Computed properties of Ti2MnIn (P4/mmm)

The starting structure is a calculated one from the Open Quantum Materials Database.

r2SCAN: meta-GGA DFT (our DFT code), gave the structure
HSE06: hybrid DFT (our DFT code), at the r2SCAN geometry
PBEsol: plane-wave DFT (our DFT code), relaxed for itself
MACE-MPA-0: machine-learned potential, relaxed for itself

Computing times, on virtual CPUs of a shared AMD EPYC server
Method | k-points | One run
r2SCAN (our DFT code) | 11×11×5 | 26 s on 1 CPU
r2SCAN (VASP) | 11×11×5 | not given
PBEsol (our DFT code) | 11×11×5 | 19 s on 1 CPU
r2SCAN+rVV10 (our DFT code) | 11×11×5 | 14 s on 1 CPU
r2SCAN-L (VASP) | 11×11×5 | not given
HSE06 (our DFT code) | 10×10×5 | 23 s on 4 CPUs
HISS (our DFT code) | 10×10×5 | 34 s on 4 CPUs
MACE-MPA-0 | n/a | under 1 s on 1 CPU
One run is the wall time to compute the 4-atom cell from scratch, at fixed geometry with those k-points, plus any analysis of its bands, orbitals and charges, which differs between methods.

The properties listed below are for a state with no moment on Mn. The formation energy's elemental references include antiferromagnetic fcc Mn. The Fermi velocity is from interpolated bands, which at times puts it 10 to 20% too low. HSE06 tends to make a metal's bands too wide and its moments too large, so a GGA is often nearer to measurement. The density of states is a broadened average over interpolated bands, and can be 20% or more from the value at the Fermi level itself.

{"space_group": "P4/mmm (No. 123)", "abc_angstrom": [3.079, 3.079, 6.713], "angles": [90, 90, 90], "sites": [["Ti", "2g", 0, 0, 0.2053], ["Mn", "1c", 0.5, 0.5, 0], ["In", "1d", 0.5, 0.5, 0.5]]}

Property | r2SCAN | HSE06 | PBEsol | MACE-MPA-0
Formation energy (eV/atom) | −0.205 | n/a | −0.283 | −0.241
Volume per atom (Å³) | 15.91 | n/a | 15.60 | 16.15
Bulk modulus (GPa) | n/a | n/a | 133 | 102
Density of states at E_F (states/eV per atom) | 0.42 | 0.24 | 0.51 | n/a
Shear modulus (GPa) | n/a | n/a | 53 | 32
Debye temperature from elasticity (K) | n/a | n/a | 367 | 288
Highest phonon at Γ (cm⁻¹) | n/a | n/a | 299 | 215
Mean Fermi velocity (10⁵ m/s) | 2.6 | 3.2 | 2.6 | n/a

It has no band gap in r2SCAN, and the states at the Fermi level are mainly Ti d. It has none in HSE06 or HISS either.

At 0 K, PBEsol finds no imaginary vibration at the zone centre.